Computed properties of CaPd2PGe (I4mm)

CaPd2PGe was modelled from CaPd2PAs (I4mm) by replacing As by Ge.

Our DFT code relaxed the cell in r2SCAN, with our DFT code's soft PAW datasets, plane waves to 500 eV, Gaussian smearing of 0.1 eV. A copy was also relaxed with PBEsol (our DFT code).

Computing times, on virtual CPUs of a shared AMD EPYC server
Method | k-points | One run
r2SCAN (our DFT code) | 10×10×10 | 78 s on 1 CPU
PBEsol (our DFT code) | 10×10×10 | 40 s on 1 CPU
r2SCAN+rVV10 (VASP) | 10×10×10 | not given
r2SCAN-L (VASP) | 10×10×10 | not given
HSE06 (our DFT code) | 8×8×8 | 65 s on 6 CPUs
HISS (our DFT code) | 8×8×8 | 67 s on 6 CPUs
One run is the wall time to compute the 5-atom cell from scratch, at fixed geometry with those k-points, plus any analysis of its bands, orbitals and charges, which differs between methods.

The formation energy's elemental references include orthorhombic P. The plasma energy is the unscreened one, from the bands' slopes on the Fermi surface, which was sampled on a fine grid of its own, and not on the k-mesh. It is not the plasmon's energy, which is shifted by transitions between bands. Among metals that have been measured, Drude fits to optical data mostly come within 10% of such values for simple and noble metals. They are up to about 40% lower for transition metals and their compounds, and lower still for strongly correlated ones. The mean over directions is a root mean square. The resistivity is only the part that phonons cause in a perfect, ordered crystal, by the Boltzmann equation with harmonic phonons and no thermal expansion. In tests, half of 74 compounds measured 1.1 to 2 times r2SCAN's value, or 1.2 to 2.1 times PBEsol's, in part from their defects. A quarter measured more, carbides often several times as much, and a few about a third less than was computed. The mean over directions is the inverse of the mean conductivity, and is near a polycrystal's value.

Property | Method and value
Formation energy (eV/atom) | r2SCAN gives −0.840, PBEsol gives −0.843
Volume per atom (Å³) | r2SCAN gives 17.66, PBEsol gives 17.31
Resistivity from phonons at 300 K (mean over directions), in μΩ cm | r2SCAN gives 29.0, PBEsol gives 29.9
Drude plasma energy (mean over directions), in eV | r2SCAN gives 4.60, PBEsol gives 4.62

It has no band gap in r2SCAN. It has none in HSE06 or HISS either.

At 0 K, r2SCAN finds no imaginary vibration in a supercell of 135 atoms.

data_CaPd2PGe
_symmetry_space_group_name_H-M 'I4mm'
_symmetry_Int_Tables_number 107
_cell_length_a 4.217
_cell_length_b 4.217
_cell_length_c 9.933
_cell_angle_alpha 90
_cell_angle_beta 90
_cell_angle_gamma 90
loop_
_atom_site_label
_atom_site_fract_x
_atom_site_fract_y
_atom_site_fract_z
P1 0 0 0.3813
Ca1 0 0 0.9985
Ge1 0 0 0.6167
Pd1 0 0.5 0.2548